Relaxed structures: MnPtNi6

A uniaxial stress strained MnPtNi6 along [110]. Positive strain is tensile. The atoms and the rest of the lattice relaxed, so that the only stress is the imposed one.

MnPtNi6 (P4/mmm), -1% uniaxial strain along [110], spin-polarized, relaxed in PBEsol (VASP):
{"group": "Cmmm", "cell": {"a": 4.975, "b": 5.024, "c": 7.161}, "sites": [["Mn", "2a", 0, 0, 0], ["Ni", "2b", 0, 0.5, 0], ["Ni", "2c", 0, 0.5, 0.5], ["Ni", "8m", 0.25, 0.25, 0.2424], ["Pt", "2d", 0, 0, 0.5]]}

MnPtNi6 (P4/mmm), +1% uniaxial strain along [110], spin-polarized, relaxed in PBEsol (VASP):
{"group": "Cmmm", "cell": {"a": 5.028, "b": 5.076, "c": 7.073}, "sites": [["Mn", "2a", 0, 0, 0], ["Ni", "2b", 0, 0.5, 0], ["Ni", "2c", 0, 0.5, 0.5], ["Ni", "8m", 0.25, 0.25, 0.2423], ["Pt", "2d", 0, 0, 0.5]]}

MnPtNi6 (P4/mmm), +2% uniaxial strain along [110], spin-polarized, relaxed in PBEsol (VASP):
{"group": "Cmmm", "cell": {"a": 5.03, "b": 5.126, "c": 7.026}, "sites": [["Mn", "2a", 0, 0, 0], ["Ni", "2b", 0, 0.5, 0], ["Ni", "2c", 0, 0.5, 0.5], ["Ni", "8m", 0.25, 0.25, 0.2423], ["Pt", "2d", 0, 0, 0.5]]}

MnPtNi6 (P4/mmm), +2% uniaxial strain along [110], other dimensions held, spin-polarized, relaxed in PBEsol (VASP):
{"group": "Cmmm", "cell": {"a": 5.026, "b": 5.126, "c": 7.118}, "sites": [["Mn", "2a", 0, 0, 0], ["Ni", "2b", 0, 0.5, 0], ["Ni", "2c", 0, 0.5, 0.5], ["Ni", "8m", 0.25, 0.25, 0.2429], ["Pt", "2d", 0, 0, 0.5]]}
